Crystal record: Cd2Fe2O5 (Cc)

The starting structure is that of Ca2Ga2O5 (Ima2), with Ga replaced by Fe, and Ca replaced by Cd.

VASP relaxed the atoms and the lattice in PBE+U, with PBE PAW potentials (O, Fe_pv, Cd), a 520 eV cutoff, Gaussian smearing of 0.05 eV, U = 5.3 eV on Fe d and 4×4×4 k-points along the computed cell's own vectors. r2SCAN was run once at that geometry, with no U, from the same starting spins. The spins are collinear and spin–orbit coupling is left out, so no moment has an orbital part. An atom's moment is the part within a sphere round it, so the atoms' moments needn't add up to the cell's. In a test, such moments on V to Ni lay typically 0.2 to 0.4 μB from measured ordered moments. In a test, a search of spin orders like the one below ended with antiparallel spins for three in four known antiferromagnets, and with parallel ones for seven in eight ferromagnets.

Computing times, on virtual CPUs of a shared Intel Xeon server
Method | k-points | Work | Runs | Total CPU time
PBE+U (VASP) | 4×4×4 | 1 cell of 18 atoms, relaxed | 17 | 4.7 h
r2SCAN (VASP) | 4×4×4 | 1 cell of 18 atoms, fixed geometry | 1 | 49 min
A total includes any relaxation, mostly from another method's geometry, and further runs for band edges, spin states, other properties or references, whose cells and meshes can differ.

A machine-learned potential finds that the relaxed structure, once disturbed, distorts and gains about 10 meV per atom or more. The PBE+U formation energy is against the pure elements, each relaxed by the same method but with no U on Fe. It includes the fitted corrections of Wang et al. (2021) that the Materials Project uses: −0.687 eV for each O and −2.256 eV for each Fe. In a test on known compounds, such values lay typically 0.05 eV per atom from measured enthalpies, and over 0.18 in one case of ten. It doesn't show whether the crystal is stable against other compounds.

The crystal is monoclinic (Cc). Its 18-atom cell in POSCAR format:
Cd2Fe2O5
1.0
0.002 0 5.614
0 5.6224 0
-7.3044 2.8112 2.8044
O Fe Cd
10 4 4
Direct
0.8168 0.2265 0.95
0.6801 0.6822 0.0492
0.3168 0.3235 0.95
0.1801 0.7686 0.0492
0.6375 0.6088 0.5044
0.1375 0.3869 0.5044
0.379 0.9529 0.2768
0.5908 0.0477 0.7183
0.0908 0.734 0.7183
0.879 0.2702 0.2768
0.8006 0.3069 0.5036
0.3006 0.6895 0.5036
0.4969 0.0002 0.0028
0.9969 0.4969 0.0028
0.6559 0.6324 0.7752
0.3594 0.3708 0.2196
0.1559 0.0925 0.7752
0.8594 0.9096 0.2196

Spin moments in μB, in the same order of atoms:
PBE+U: 0.01 0.00 −0.01 0.00 0.02 −0.02 −0.07 0.18 −0.18 0.07 4.18 −4.18 4.26 −4.26 0.00 0.00 0.00 0.00
r2SCAN: 0.01 0.01 −0.01 −0.01 0.02 −0.02 −0.10 0.24 −0.24 0.10 3.93 −3.93 4.05 −4.05 0.00 0.00 0.00 0.00

Property | Method and value
Net spin moment of the 18-atom cell | PBE+U gives 0.00 μB, r2SCAN gives 0.00 μB
Formation energy | PBE+U gives −1.514 eV/atom
Volume | PBE+U gives 12.81 Å³ per atom

In PBE+U the state given has antiparallel spins that cancel, and a gap at the computed k-points. Its spins started with sizes of 5 μB on Fe. The crystal was first relaxed from a start with parallel spins, and two other patterns of signs were then tried at that geometry. The lower lay 147 meV per atom of Fe below the first state, so it was relaxed in its turn and is the one given. The first had parallel spins, with a net moment of 20.00 μB for this cell. An order that wasn't tried may lie lower. The relaxation kept the symmetry of the atoms and their starting spins. Any distortions of under 0.02 Å were then averaged out. The crystal started in the space group Ima2 and ended in Cc. That change may belong to this one state at 0 K, and need not be seen in a sample.